Crystal record: LuScO3 (R3c)

LuScO3 was built from LuBiO3 (R3c) by replacing Bi by Sc.

Our DFT code relaxed the cell in HSE06, with our DFT code's soft PAW datasets, plane waves to 420 eV, Gaussian smearing of 0.02 eV, and energies, forces and stresses corrected to twice the k-points along each axis by r2SCAN's change. That geometry also served for TASK (VASP). A copy was also relaxed with r2SCAN (our DFT code) and the machine-learned potential MACE-MPA-0.

Computing times, on virtual CPUs of a shared AMD EPYC server
Method | k-points | One run
HSE06 (our DFT code) | 4×4×4 | 1.7 min on 1 CPU
r2SCAN (our DFT code) | 5×5×5 | 36 s on 1 CPU
r2SCAN (our DFT code, second run) | 5×5×5 | 25 s on 1 CPU
TASK (VASP) | 5×5×5 | not given
MACE-MPA-0 | n/a | under 1 s on 1 CPU
One run is the wall time to compute the 10-atom cell from scratch, at fixed geometry with those k-points, plus any analysis of its bands, orbitals and charges, which differs between methods. Semilocal runs correct the energies, forces and stresses of HSE06 (our DFT code) for a coarse k-mesh, and a single run's time leaves them out.

TASK is a meta-GGA for band gaps, whose exchange depends strongly on the kinetic energy density, with LDA correlation.

data_LuScO3
_symmetry_space_group_name_H-M 'R3c'
_symmetry_Int_Tables_number 161
_cell_length_a 5.488
_cell_length_b 5.488
_cell_length_c 14.438
_cell_angle_alpha 90
_cell_angle_beta 90
_cell_angle_gamma 120
loop_
_atom_site_label
_atom_site_fract_x
_atom_site_fract_y
_atom_site_fract_z
O1 0.0515 0.3586 0.2745
Lu1 0 0 0.4953
Sc1 0 0 0.2103

Lu has 6 O at 2.19 to 2.30 Å; Sc has 6 O at 2.06 to 2.20 Å.

At 0 K, PBEsol in our DFT code finds no imaginary vibration at the zone centre.

Property | HSE06 | r2SCAN | MACE-MPA-0 | TASK
Band gap (eV) | 6.31 | 5.00 | n/a | 5.80
Formation energy (eV/atom) | −3.687 | −3.833 | −3.754 | n/a
Volume per atom (Å³) | 12.55 | 12.53 | 12.71 | n/a
Bulk modulus (GPa) | 169 | 171 | 162 | n/a
Harmonic-mean electron mass (m_e) | 0.664 | n/a | n/a | 1.988
Shear modulus (GPa) | 84 | 82 | 83 | n/a
Debye temperature from elasticity (K) | 492 | 486 | 488 | n/a

In HSE06 the gap is direct.